Trigonal Ta2Zr4C3 from first principles

Ta2Zr4C3 was derived from Ta2Nb4C3 (P3m1; itself made from Nb2C by substitution) by replacing Nb by Zr.

We optimised the atoms and lattice with plane-wave r2SCAN in our DFT code, keeping the symmetry. We then ran vdW-DF3-opt1 (Quantum ESPRESSO) on the result. For comparison we relaxed it with PBEsol (our DFT code) and the machine-learned potential SevenNet-0.

Computing times, on virtual CPUs of a shared AMD EPYC server
Method | k-points | One run
r2SCAN (our DFT code) | 13×13×2 | 51 s on 1 CPU
PBEsol (our DFT code) | 13×13×2 | 30 s on 1 CPU
vdW-DF3-opt1 (Quantum ESPRESSO) | 13×13×2 | not given
r2SCAN-L (VASP) | 13×13×2 | not given
r2SCAN+SOC (our DFT code) | 13×13×2 | 2 min on 1 CPU
SevenNet-0 | n/a | under 1 s on 1 CPU
One run is the wall time to compute the 9-atom cell from scratch, at fixed geometry with those k-points, plus any analysis of its bands, orbitals and charges, which differs between methods.

The formation energy's elemental references include diamond-cubic C. The density of states is a broadened average over interpolated bands, and can be 20% or more from the value at the Fermi level itself.

The crystal is trigonal, P3m1 (No. 156), with a = 3.240 Å, c = 15.811 Å. Its sites are C 1b (1/3, 2/3, 0.0055), 1b (1/3, 2/3, 0.3295), 1b (1/3, 2/3, 0.6554); Zr 1c (2/3, 1/3, 0.0894), 1c (2/3, 1/3, 0.4167), 1a (0, 0, 0.9236), 1c (2/3, 1/3, 0.7417); Ta 1a (0, 0, 0.2561), 1a (0, 0, 0.5820).

At 0 K, PBEsol finds it unstable, with imaginary vibration at the zone centre (down to 59i cm⁻¹).

Formation energy (eV/atom): r2SCAN gives −0.669, PBEsol gives −0.600, SevenNet-0 gives −0.639
Volume per atom (Å³): r2SCAN gives 15.97, PBEsol gives 15.53, SevenNet-0 gives 16.08
Bulk modulus (GPa): SevenNet-0 gives 164
Density of states at E_F (states/eV per atom): r2SCAN gives 0.90, PBEsol gives 0.96, vdW-DF3-opt1 gives 0.98
Highest phonon at Γ (cm⁻¹): PBEsol gives 601, SevenNet-0 gives 559

It has no band gap in r2SCAN, and the states at the Fermi level are mainly Zr d and Ta d.